Relaxed structures: NaAu3ZrTe4

One point defect at a time was put into NaAu3ZrTe4: Na vacancy; Zr-on-Na antisite; Au-on-Na antisite. The perfect cell has 36 atoms. Its lattice was held, and the atoms relaxed.

NaAu3ZrTe4 (P-43m), relaxed in r2SCAN:
{"group": "P-43m", "cell": {"a": 6.549}, "sites": [["Au", "3c", 0, 0.5, 0.5], ["Na", "1a", 0, 0, 0], ["Te", "4e", 0.2582, 0.2582, 0.7418], ["Zr", "1b", 0.5, 0.5, 0.5]]}

A neutral Na vacancy in NaAu3ZrTe4 (P-43m), 36-atom cell, relaxed in r2SCAN:
{"group": "I-43m", "cell": {"a": 13.098}, "sites": [["Au", "24g", 0.0009, 0.2453, 0.2453], ["Na", "6b", 0, 0, 0.5], ["Te", "8c", 0.1216, 0.1216, 0.1216], ["Te", "24g", 0.129, 0.3684, 0.3684], ["Zr", "8c", 0.2447, 0.2447, 0.2447]]}

A neutral Na vacancy in NaAu3ZrTe4 (P-43m), 36-atom cell, relaxed in PBEsol:
{"group": "I-43m", "cell": {"a": 12.963}, "sites": [["Au", "24g", 0.0003, 0.2454, 0.2454], ["Na", "6b", 0, 0, 0.5], ["Te", "8c", 0.1204, 0.1204, 0.1204], ["Te", "24g", 0.1285, 0.3685, 0.3685], ["Zr", "8c", 0.2442, 0.2442, 0.2442]]}

A neutral Zr-on-Na antisite in NaAu3ZrTe4 (P-43m), 36-atom cell, spin-polarized, relaxed in r2SCAN:
{"group": "I-43m", "cell": {"a": 13.098}, "sites": [["Au", "24g", 0.0005, 0.25, 0.25], ["Na", "6b", 0, 0, 0.5], ["Te", "8c", 0.1227, 0.1227, 0.1227], ["Te", "24g", 0.1301, 0.3697, 0.3697], ["Zr", "2a", 0, 0, 0], ["Zr", "8c", 0.2452, 0.2452, 0.2452]]}

A neutral Zr-on-Na antisite in NaAu3ZrTe4 (P-43m), 36-atom cell, spin-polarized, relaxed in PBEsol:
{"group": "I-43m", "cell": {"a": 12.963}, "sites": [["Au", "24g", 0.0004, 0.2494, 0.7506], ["Na", "6b", 0, 0, 0.5], ["Te", "8c", 0.1214, 0.1214, 0.1214], ["Te", "24g", 0.1296, 0.3696, 0.3696], ["Zr", "2a", 0, 0, 0], ["Zr", "8c", 0.2444, 0.2444, 0.2444]]}

A neutral Au-on-Na antisite in NaAu3ZrTe4 (P-43m), 36-atom cell, relaxed in r2SCAN:
{"group": "I-43m", "cell": {"a": 13.098}, "sites": [["Au", "2a", 0, 0, 0], ["Au", "24g", 0.001, 0.2467, 0.2467], ["Na", "6b", 0, 0, 0.5], ["Te", "8c", 0.1218, 0.1218, 0.1218], ["Te", "24g", 0.1292, 0.3689, 0.3689], ["Zr", "8c", 0.2453, 0.2453, 0.2453]]}

A neutral Au-on-Na antisite in NaAu3ZrTe4 (P-43m), 36-atom cell, relaxed in PBEsol:
{"group": "I-43m", "cell": {"a": 12.963}, "sites": [["Au", "2a", 0, 0, 0], ["Au", "24g", 0.0003, 0.247, 0.247], ["Na", "6b", 0, 0, 0.5], ["Te", "8c", 0.1213, 0.1213, 0.1213], ["Te", "24g", 0.1288, 0.3691, 0.3691], ["Zr", "8c", 0.2451, 0.2451, 0.2451]]}
